Relaxed structures: Ga7AlN8

In Ga7AlN8, every N atom was replaced by P or As. Each began in the structure of Ga7AlN8, and the atoms and the lattice relaxed within its symmetry.

Ga7AlN8 (P-4m2), relaxed in PBEsol:
{"group": "P-4m2", "cell": {"a": 3.171, "c": 17.913}, "sites": [["Al", "1d", 0, 0, 0.5], ["Ga", "1a", 0, 0, 0], ["Ga", "2e", 0, 0, 0.2519], ["Ga", "2f", 0.5, 0.5, 0.1259], ["Ga", "2f", 0.5, 0.5, 0.3779], ["N", "2g", 0, 0.5, 0.063], ["N", "2g", 0, 0.5, 0.3148], ["N", "2g", 0, 0.5, 0.5585], ["N", "2g", 0, 0.5, 0.8111]]}

Ga7AlP8 (P-4m2), relaxed in PBEsol:
{"group": "P-4m2", "cell": {"a": 3.85, "c": 21.757}, "sites": [["Al", "1d", 0, 0, 0.5], ["Ga", "1a", 0, 0, 0], ["Ga", "2e", 0, 0, 0.2496], ["Ga", "2f", 0.5, 0.5, 0.1248], ["Ga", "2f", 0.5, 0.5, 0.3745], ["P", "2g", 0, 0.5, 0.0624], ["P", "2g", 0, 0.5, 0.312], ["P", "2g", 0, 0.5, 0.5629], ["P", "2g", 0, 0.5, 0.8128]]}

Ga7AlAs8 (P-4m2), relaxed in PBEsol:
{"group": "P-4m2", "cell": {"a": 4.006, "c": 22.617}, "sites": [["Al", "1d", 0, 0, 0.5], ["As", "2g", 0, 0.5, 0.0625], ["As", "2g", 0, 0.5, 0.3123], ["As", "2g", 0, 0.5, 0.5626], ["As", "2g", 0, 0.5, 0.8126], ["Ga", "1a", 0, 0, 0], ["Ga", "2e", 0, 0, 0.2498], ["Ga", "2f", 0.5, 0.5, 0.1249], ["Ga", "2f", 0.5, 0.5, 0.3747]]}
